Relaxed structures: Pt6PdNi8

One point defect at a time was put into Pt6PdNi8: Ni vacancy (site 1 of 3); Ni-on-Pt antisite (site 1 of 2); Pt vacancy (site 2 of 2). The perfect cell has 30 atoms. Its lattice was held, and the atoms relaxed.

Pt6PdNi8 (C2/m), spin-polarized, relaxed in r2SCAN:
{"group": "C2/m", "cell": {"a": 8.267, "b": 11.23, "c": 5.887, "beta": 134.54}, "sites": [["Ni", "4g", 0, 0.3326, 0], ["Ni", "4i", 0.196, 0, 0.5963], ["Ni", "8j", 0.1987, 0.3329, 0.5953], ["Pd", "2a", 0, 0, 0], ["Pt", "4i", 0.0839, 0.5, 0.7962], ["Pt", "8j", 0.0962, 0.1698, 0.7947]]}

Pt6PdNi8 (C2/m), spin-polarized, relaxed in PBEsol:
{"group": "C2/m", "cell": {"a": 8.228, "b": 11.151, "c": 5.845, "beta": 134.72}, "sites": [["Ni", "4g", 0, 0.3321, 0], ["Ni", "4i", 0.0967, 0.5, 0.399], ["Ni", "8j", 0.1045, 0.1675, 0.4061], ["Pd", "2a", 0, 0, 0], ["Pt", "4i", 0.2102, 0, 0.7948], ["Pt", "8j", 0.2005, 0.3309, 0.796]]}

A neutral Ni vacancy (site 1 of 3) in Pt6PdNi8 (C2/m), 30-atom cell, spin-polarized, relaxed in r2SCAN:
29
Lattice="-0.0008 -5.6149 -4.1961 -0.0008 5.6149 -4.1961 8.2666 0 -0.0087" pbc="T T T"
Pt 5.649 -0.026 -7.562
Ni 7.439 -1.876 -6.713
Ni 3.295 -0.012 -6.713
Ni 7.449 1.872 -6.698
Ni 4.945 -1.87 -5.923
Ni 0.847 0.013 -5.886
Ni 4.944 1.885 -5.889
Pt 6.606 -3.707 -5.066
Pt 2.495 -1.909 -5.081
Pt 6.719 -0.001 -5.064
Pt 2.514 1.925 -5.051
Pt 6.615 3.71 -5.052
Pd -0.001 -5.609 -4.196
Ni 4.132 -3.747 -4.201
Ni -0.001 -1.88 -4.196
Pd 4.132 0.004 -4.201
Ni -0.001 1.881 -4.196
Pt 1.659 -3.707 -3.335
Pt 5.77 -1.909 -3.32
Pt 1.546 -0.001 -3.337
Pt 5.751 1.925 -3.35
Pt 1.65 3.71 -3.349
Ni 3.32 -1.87 -2.478
Ni 7.418 0.013 -2.515
Ni 3.321 1.885 -2.512
Ni 0.826 -1.876 -1.688
Ni 4.97 -0.012 -1.688
Ni 0.816 1.872 -1.703
Pt 2.616 -0.026 -0.839

A neutral Ni vacancy (site 1 of 3) in Pt6PdNi8 (C2/m), 30-atom cell, spin-polarized, relaxed in PBEsol:
29
Lattice="-0.0031 -5.5753 -4.1526 -0.0031 5.5753 -4.1526 8.2275 0 -0.0042" pbc="T T T"
Pt 5.623 -0.038 -7.476
Ni 7.401 -1.869 -6.634
Ni 3.27 -0.002 -6.646
Ni 7.414 1.868 -6.624
Ni 4.913 -1.868 -5.848
Ni 0.842 0.008 -5.803
Ni 4.917 1.868 -5.846
Pt 6.587 -3.694 -5.008
Pt 2.487 -1.886 -5.008
Pt 6.673 0.006 -5.017
Pt 2.512 1.916 -4.986
Pt 6.573 3.692 -5.003
Ni 4.111 -3.721 -4.155
Ni -0.003 -1.872 -4.153
Pd 4.111 0.009 -4.155
Ni -0.003 1.881 -4.153
Pd -0.003 5.572 -4.153
Pt 1.635 -3.694 -3.302
Pt 5.735 -1.886 -3.301
Pt 1.548 0.006 -3.293
Pt 5.71 1.916 -3.324
Pt 1.648 3.692 -3.307
Ni 3.308 -1.868 -2.462
Ni 7.379 0.008 -2.506
Ni 3.304 1.868 -2.463
Ni 0.82 -1.869 -1.675
Ni 4.952 -0.002 -1.664
Ni 0.808 1.868 -1.686
Pt 2.599 -0.038 -0.833

A neutral Ni-on-Pt antisite (site 1 of 2) in Pt6PdNi8 (C2/m), 30-atom cell, spin-polarized, relaxed in r2SCAN:
30
Lattice="-0.0008 -5.6149 -4.1961 -0.0008 5.6149 -4.1961 8.2666 0 -0.0087" pbc="T T T"
Pd 8.254 0 -8.365
Pt 5.698 0 -7.458
Ni 7.433 -1.852 -6.671
Ni 3.299 0 -6.717
Ni 7.433 1.852 -6.671
Ni 4.958 -1.897 -5.9
Ni 0.78 0 -5.85
Ni 4.958 1.897 -5.9
Pt 6.636 -3.706 -5.071
Pt 2.492 -1.91 -5.05
Pt 2.492 1.91 -5.05
Pt 6.636 3.706 -5.071
Ni 6.679 0 -5.048
Ni 4.149 -3.732 -4.201
Ni 8.254 -1.855 -4.236
Pd 4.152 0 -4.233
Ni 8.254 1.855 -4.236
Ni 4.149 3.732 -4.201
Pt 5.802 -1.869 -3.374
Pt 1.517 0 -3.357
Pt 5.802 1.869 -3.374
Pt 1.637 -3.716 -3.328
Pt 1.637 3.716 -3.328
Ni 3.322 -1.877 -2.508
Ni 7.408 0 -2.543
Ni 3.322 1.877 -2.508
Ni 0.814 -1.866 -1.702
Ni 4.994 0 -1.695
Ni 0.814 1.866 -1.702
Pt 2.601 0 -0.874

A neutral Ni-on-Pt antisite (site 1 of 2) in Pt6PdNi8 (C2/m), 30-atom cell, spin-polarized, relaxed in PBEsol:
30
Lattice="-0.0031 -5.5753 -4.1526 -0.0031 5.5753 -4.1526 8.2275 0 -0.0042" pbc="T T T"
Pd 8.217 0 -8.305
Pt 5.677 0 -7.385
Ni 3.259 0 -6.656
Ni 7.395 -1.844 -6.591
Ni 7.395 1.844 -6.591
Ni 4.934 -1.881 -5.838
Ni 0.775 0 -5.788
Ni 4.934 1.881 -5.838
Pt 6.596 -3.695 -4.999
Pt 2.485 -1.886 -5.005
Ni 6.652 0 -4.995
Pt 2.485 1.886 -5.005
Pt 6.596 3.695 -4.999
Ni 8.207 -1.842 -4.179
Pd 4.144 0 -4.194
Ni 8.207 1.842 -4.179
Ni 4.119 -3.704 -4.142
Ni 4.119 3.704 -4.142
Pt 1.61 -3.686 -3.305
Pt 5.767 -1.855 -3.334
Pt 1.544 0 -3.309
Pt 5.767 1.855 -3.334
Pt 1.61 3.686 -3.305
Ni 3.313 -1.861 -2.478
Ni 7.383 0 -2.53
Ni 3.313 1.861 -2.478
Ni 0.804 -1.866 -1.69
Ni 4.969 0 -1.658
Ni 0.804 1.866 -1.69
Pt 2.576 0 -0.855

A neutral Pt vacancy (site 2 of 2) in Pt6PdNi8 (C2/m), 30-atom cell, spin-polarized, relaxed in r2SCAN:
29
Lattice="-0.0008 -5.6149 -4.1961 -0.0008 5.6149 -4.1961 8.2666 0 -0.0087" pbc="T T T"
Pd 0.033 -0.005 -8.354
Pt 5.697 -0.017 -7.537
Ni 7.493 -1.903 -6.69
Ni 3.287 0.031 -6.722
Ni 7.453 1.896 -6.72
Ni 4.921 -1.911 -5.889
Ni 0.866 -0.024 -5.855
Ni 4.916 1.872 -5.904
Pt 6.648 -3.711 -5.063
Pt 6.699 0 -5.064
Pt 2.456 1.908 -5.051
Pt 6.634 3.703 -5.079
Ni 4.123 -3.712 -4.251
Pd 4.052 -0.078 -4.281
Ni 0.029 -1.864 -4.229
Ni 0.002 1.885 -4.188
Ni 4.107 3.727 -4.143
Pt 1.686 -3.606 -3.433
Pt 1.536 -0.028 -3.369
Pt 5.7 -1.915 -3.344
Pt 5.761 1.882 -3.34
Pt 1.706 3.719 -3.194
Ni 3.285 -1.857 -2.492
Ni 7.408 -0.017 -2.528
Ni 3.328 1.888 -2.473
Ni 0.827 -1.87 -1.726
Ni 4.971 -0.013 -1.7
Ni 0.854 1.888 -1.675
Pt 2.595 0.03 -0.849

A neutral Pt vacancy (site 2 of 2) in Pt6PdNi8 (C2/m), 30-atom cell, spin-polarized, relaxed in PBEsol:
29
Lattice="-0.0031 -5.5753 -4.1526 -0.0031 5.5753 -4.1526 8.2275 0 -0.0042" pbc="T T T"
Pd 0.026 -0.001 -8.276
Pt 5.651 -0.003 -7.456
Ni 3.252 0.033 -6.657
Ni 7.43 -1.881 -6.63
Ni 7.428 1.882 -6.637
Ni 4.878 -1.89 -5.841
Ni 0.864 -0.007 -5.786
Ni 4.9 1.865 -5.838
Pt 6.602 -3.698 -5.011
Pt 6.67 0 -5.014
Pt 2.46 1.889 -4.99
Pt 6.601 3.686 -5.005
Ni 4.096 -3.671 -4.189
Ni 0.027 -1.862 -4.202
Pd 4.034 -0.088 -4.222
Ni 0.006 1.878 -4.131
Ni 4.091 3.702 -4.117
Pt 1.672 -3.586 -3.384
Pt 5.715 -1.891 -3.319
Pt 1.546 -0.037 -3.322
Pt 5.71 1.86 -3.315
Pt 1.685 3.698 -3.16
Ni 3.301 -1.86 -2.462
Ni 7.381 -0.014 -2.506
Ni 3.292 1.865 -2.446
Ni 0.821 -1.864 -1.694
Ni 4.943 -0.011 -1.673
Ni 0.839 1.877 -1.665
Pt 2.568 0.012 -0.839
